Y4AsP2Sb (Cmmm)

Y4AsP2Sb was derived from Y4As3Sb (Cmmm) by replacing 66.7% of the As by P in an ordered pattern.

How was it computed?
r2SCAN: meta-GGA DFT (VASP), gave the structure
PBEsol: plane-wave DFT (GPAW), relaxed for itself
PET-MAD-S 1.6: machine-learned potential, relaxed for itself

Computing times, on virtual CPUs of a shared Intel Xeon server
Method | k-points | One run
r2SCAN (VASP) | 5×5×8 | not given
r2SCAN (GPAW) | 5×5×8 | 6.2 min on 8 CPUs
PBEsol (GPAW) | 5×5×8 | 4.3 min on 4 CPUs
MS-B86bl (VASP) | 5×5×8 | not given
HSE06 (VASP) | 4×4×8 | not given
PET-MAD-S 1.6 | n/a | under 1 s on 1 CPU
One run is the wall time to compute the 8-atom cell from scratch, at fixed geometry with those k-points, plus any analysis of its bands, orbitals and charges, which differs between methods. HSE06 (VASP) takes its exact exchange from every second k-point along each axis.

The formation energy's elemental references include orthorhombic P. The density of states is a broadened average over interpolated bands, and can be 20% or more from the value at the Fermi level itself.

What does the calculation predict?
Property | Method and value
Formation energy (eV/atom) | r2SCAN gives −1.696, PBEsol gives −1.495, PET-MAD-S 1.6 gives −1.708
Volume per atom (Å³) | r2SCAN gives 25.11, PBEsol gives 24.02, PET-MAD-S 1.6 gives 25.08
Bulk modulus (GPa) | PET-MAD-S 1.6 gives 74
Density of states within 0.4 eV of E_F (states/eV per atom) | r2SCAN gives 0.10, PBEsol gives 0.14

It has no band gap in r2SCAN. It has none in HSE06 either.

What is known of its stability?
At 0 K, PET-MAD-S 1.6 finds no imaginary vibration in a supercell of 16 atoms. Its r2SCAN energy of mixing from Y4As3Sb and Y4P3Sb in the Cmmm structure is +16 meV/atom.

Where are the atoms?
The crystal is orthorhombic (Cmmm). Its primitive cell in extended XYZ format, in Å:
8
Lattice="4.1473 -5.8594 0 4.1473 5.8594 0 0 0 4.1326" pbc="T T T"
As 0 0 2.066
P 2.074 2.93 0
P 2.074 -2.93 0
Y 1.984 0 0
Y 6.31 0 0
Y 4.147 -2.99 2.066
Y 4.147 2.99 2.066
Sb 4.147 0 2.066